Relaxed structures: HAlO2

One point defect at a time was put into HAlO2: H vacancy; O vacancy (4-fold site); Al vacancy. The perfect cell has 32 atoms. Its lattice was held, and the atoms relaxed.

HAlO2 (Cmc21), relaxed in rev-vdW-DF2 (VASP):
{"group": "Cmc2_1", "cell": {"a": 2.882, "b": 12.006, "c": 3.722}, "sites": [["Al", "4a", 0, 0.3196, 0.7498], ["H", "4a", 0, 0.0189, 0.4423], ["O", "4a", 0, 0.0773, 0.2463], ["O", "4a", 0, 0.2911, 0.2504]]}

A neutral H vacancy in HAlO2 (Cmc21), 32-atom cell, spin-polarized, relaxed in rev-vdW-DF2 (VASP):
31
Lattice="-5.7649 0 3.7223 -5.7649 0 -3.7223 -1.4412 -6.0032 3.7223" pbc="T T T"
H -5.764 -0.22 -3.514
O -5.762 -0.925 -2.785
O -7.204 -2.526 -0.936
H -8.646 -0.251 0.132
H -5.767 -0.23 0.207
H -2.883 -0.152 0.355
O -8.65 -3.501 0.926
O -5.761 -3.502 0.924
O -2.885 -3.496 0.924
Al -10.084 -2.156 0.921
Al -7.215 -2.159 0.92
Al -4.324 -2.157 0.934
Al -1.436 -2.15 0.935
O -8.647 -0.929 0.904
O -5.771 -0.935 0.935
O -2.881 -0.946 0.973
H -7.209 -5.778 2.074
H -4.325 -5.794 2.089
O -7.2 -5.077 2.803
O -4.324 -5.083 2.81
Al -11.534 -3.851 2.777
Al -2.888 -3.851 2.789
Al -8.643 -3.844 2.779
Al -5.759 -3.847 2.792
O -10.085 -2.484 2.784
O -7.204 -2.508 2.784
O -4.329 -2.522 2.786
O -10.088 -5.035 2.88
O -5.762 -3.493 4.649
H -7.205 -5.789 5.794
O -7.213 -5.084 6.519

A neutral O vacancy (4-fold site) in HAlO2 (Cmc21), 32-atom cell, relaxed in rev-vdW-DF2 (VASP):
31
Lattice="-5.7649 0 3.7223 -5.7649 0 -3.7223 -1.4412 -6.0032 3.7223" pbc="T T T"
H -5.747 -0.232 -3.501
O -5.762 -0.93 -2.767
O -7.214 -2.502 -0.933
H -8.665 -0.239 0.22
H -5.762 -0.221 0.207
H -2.885 -0.225 0.202
O -8.645 -3.499 0.938
O -5.767 -3.495 0.92
O -2.88 -3.495 0.92
Al -7.205 -2.158 0.931
Al -4.324 -2.185 0.892
Al -1.441 -2.157 0.93
O -5.76 -0.931 0.929
O -2.888 -0.931 0.929
Al -10.089 -2.188 0.977
O -8.65 -0.933 0.958
H -10.095 -5.78 2.068
H -7.207 -5.766 2.081
H -4.323 -5.779 2.078
O -10.091 -5.088 2.81
O -7.208 -5.062 2.807
O -4.323 -5.073 2.804
Al -11.516 -3.83 2.793
Al -8.662 -3.83 2.793
Al -5.76 -3.829 2.793
Al -2.886 -3.831 2.793
O -7.199 -2.5 2.79
O -4.323 -2.515 2.792
O -5.768 -3.497 4.661
H -7.2 -5.769 5.802
O -7.203 -5.07 6.53

A neutral Al vacancy in HAlO2 (Cmc21), 32-atom cell, spin-polarized, relaxed in rev-vdW-DF2 (VASP):
31
Lattice="-5.7649 0 3.7223 -5.7649 0 -3.7223 -1.4412 -6.0032 3.7223" pbc="T T T"
H -5.748 -0.233 -3.521
O -5.767 -0.95 -2.807
O -7.145 -2.485 -0.937
O -4.461 -2.422 -0.927
H -8.662 -0.196 0.208
H -5.757 -0.181 0.191
H -2.886 -0.221 0.192
O -8.644 -3.413 0.822
O -5.777 -3.517 0.933
Al -7.214 -2.163 0.948
Al -4.323 -2.165 0.912
Al -1.444 -2.178 0.906
O -5.764 -0.93 0.938
O -2.874 -0.934 0.907
O -2.884 -3.397 1.047
Al -10.074 -2.172 0.956
O -8.647 -0.919 0.968
H -4.34 -5.808 2.054
H -10.028 -5.734 2.074
H -7.288 -5.716 2.081
O -4.323 -5.09 2.786
Al -11.482 -3.882 2.798
Al -5.809 -3.883 2.796
Al -2.882 -3.942 2.794
O -4.377 -2.484 2.79
O -7.069 -2.417 2.789
O -10.22 -5.186 2.887
O -7.091 -5.174 2.894
O -5.754 -3.519 4.655
H -7.185 -5.806 5.778
O -7.206 -5.098 6.512
